Relaxed structures: Co2NiSi6

Biaxial strain was applied to Co2NiSi6 in the (0001) plane. Positive strain is tensile. Indices refer to the conventional cell of the ordered crystal (P-3m1). On the cubic axes of the simpler crystal in which Co and Ni aren't told apart, (0001) is of the type {111}. The atoms and the rest of the lattice relaxed, so that the only stress is the imposed one.

Co2NiSi6 (P-3m1), -1.2% biaxial strain in the (0001) plane, relaxed in PBEsol:
{"group": "P-3m1", "cell": {"a": 3.728, "c": 9.277}, "sites": [["Co", "2d", "1/3", "2/3", 0.1678], ["Ni", "1b", 0, 0, 0.5], ["Si", "2c", 0, 0, 0.2457], ["Si", "2d", "1/3", "2/3", 0.4121], ["Si", "2d", "1/3", "2/3", 0.9193]]}

Co2NiSi6 (P-3m1), -2.4% biaxial strain in the (0001) plane, relaxed in PBEsol:
{"group": "P-3m1", "cell": {"a": 3.682, "c": 9.384}, "sites": [["Co", "2d", "1/3", "2/3", 0.1678], ["Ni", "1b", 0, 0, 0.5], ["Si", "2c", 0, 0, 0.2484], ["Si", "2d", "1/3", "2/3", 0.4099], ["Si", "2d", "1/3", "2/3", 0.9215]]}

Co2NiSi6 (P-3m1), -3.6% biaxial strain in the (0001) plane, relaxed in PBEsol:
{"group": "P-3m1", "cell": {"a": 3.637, "c": 9.554}, "sites": [["Co", "2d", "1/3", "2/3", 0.1675], ["Ni", "1b", 0, 0, 0.5], ["Si", "2c", 0, 0, 0.2515], ["Si", "2d", "1/3", "2/3", 0.4066], ["Si", "2d", "1/3", "2/3", 0.9241]]}

Co2NiSi6 (P-3m1), -3.6% biaxial strain in the (0001) plane, other dimensions held, relaxed in PBEsol:
{"group": "P-3m1", "cell": {"a": 3.637, "c": 9.19}, "sites": [["Co", "2d", "1/3", "2/3", 0.1678], ["Ni", "1b", 0, 0, 0.5], ["Si", "2c", 0, 0, 0.2479], ["Si", "2d", "1/3", "2/3", 0.411], ["Si", "2d", "1/3", "2/3", 0.9206]]}
